Crystal record: HfTiRhCu3 (P4mm)

HfTiRhCu3 was derived from Hf2RhAu3 (P4mm) by making a 1 + 1 superlattice of Hf and Ti (001) planes, then replacing Au by Cu.

The geometry is from r2SCAN (VASP, 500 eV cutoff) under symmetry constraints. Single-point runs followed with all-electron LDA (FLEUR). Values from PBEsol (GPAW) and the machine-learned potential SevenNet-l3i5 follow a separate relaxation.

Computing times, on virtual CPUs of a shared AMD EPYC server
Method | k-points | One run
r2SCAN (VASP) | 11×11×5 | not given
PBEsol (GPAW) | 11×11×5 | 2.2 min on 6 CPUs
LDA (FLEUR) | 11×11×5 | not given
SevenNet-l3i5 | n/a | under 1 s on 1 CPU
PBEsol+DMFT (w2dynamics) | 12×12×6 | not given
One run is the wall time to compute the 6-atom cell from scratch, at fixed geometry with those k-points, plus any analysis of its bands, orbitals and charges, which differs between methods. DMFT's k-points and times are for primitive cells, which can have fewer atoms, and one run covers its bands and all the iterations of its loop.

r2SCAN tends to overstate a metal's moments. Optical values are for the mean permittivity over polarisations, from direct transitions, broadened by 0.1 eV or more, and lack excitons, local fields and phonons. They have a k-mesh of their own (18×18×8), which can leave them a few per cent off. Free electrons have Gaussian fillings of 0.2 eV here, and an assumed damping of 0.1 eV. In tests on known metals, the reflectance of orange or red light was typically 5 points off, but up to 30 in coloured ones such as copper and gold. In tests on known crystals, the index and extinction at 193 nm were typically 0.1 off, and at times 0.6. The density of states is a broadened average over interpolated bands, and can be 20% or more from the value at the Fermi level itself. The spins were started parallel, and another order may lie lower.

data_HfTiRhCu3
_symmetry_space_group_name_H-M 'P4mm'
_symmetry_Int_Tables_number 99
_cell_length_a 3.247
_cell_length_b 3.247
_cell_length_c 8.182
_cell_angle_alpha 90
_cell_angle_beta 90
_cell_angle_gamma 90
loop_
_atom_site_label
_atom_site_fract_x
_atom_site_fract_y
_atom_site_fract_z
Rh1 0 0 0.3197
Ti1 0 0 0.9938
Hf1 0.5 0.5 0.4913
Cu1 0 0 0.6785
Cu2 0.5 0.5 0.1465
Cu3 0.5 0.5 0.828

Property | r2SCAN | PBEsol | SevenNet-l3i5 | LDA
Formation energy (eV/atom) | −0.351 | −0.329 | −0.347 | n/a
Spin moment per atom (μB) | 0.09 | 0.02 | n/a | 0.00
Volume per atom (Å³) | 14.37 | 14.23 | 14.60 | n/a
Reflectance at 589 nm (%) | 50.0 | 52.1 | n/a | n/a
Refractive index at 589 nm | 4.12 | 3.92 | n/a | n/a
Extinction coefficient at 193 nm | 2.36 | 2.36 | n/a | n/a
Bulk modulus (GPa) | n/a | n/a | 138 | n/a
Density of states at E_F (states/eV per atom) | 0.44 | 0.60 | n/a | 0.65

It has no band gap in r2SCAN. Dynamical mean-field theory (PBEsol+DMFT in w2dynamics; U = 4.5 eV and J = 0.67 eV on Rh d; U = 3.7 eV and J = 0.57 eV on Ti d) describes the paramagnet at 600 K. Such results depend on U and J. The paramagnet is a Fermi liquid. It has a mass enhancement of 1.2 and no large unscreened d moment.

At 0 K, SevenNet-l3i5 finds it unstable, with imaginary vibration in a supercell of 24 atoms (down to 27i cm⁻¹).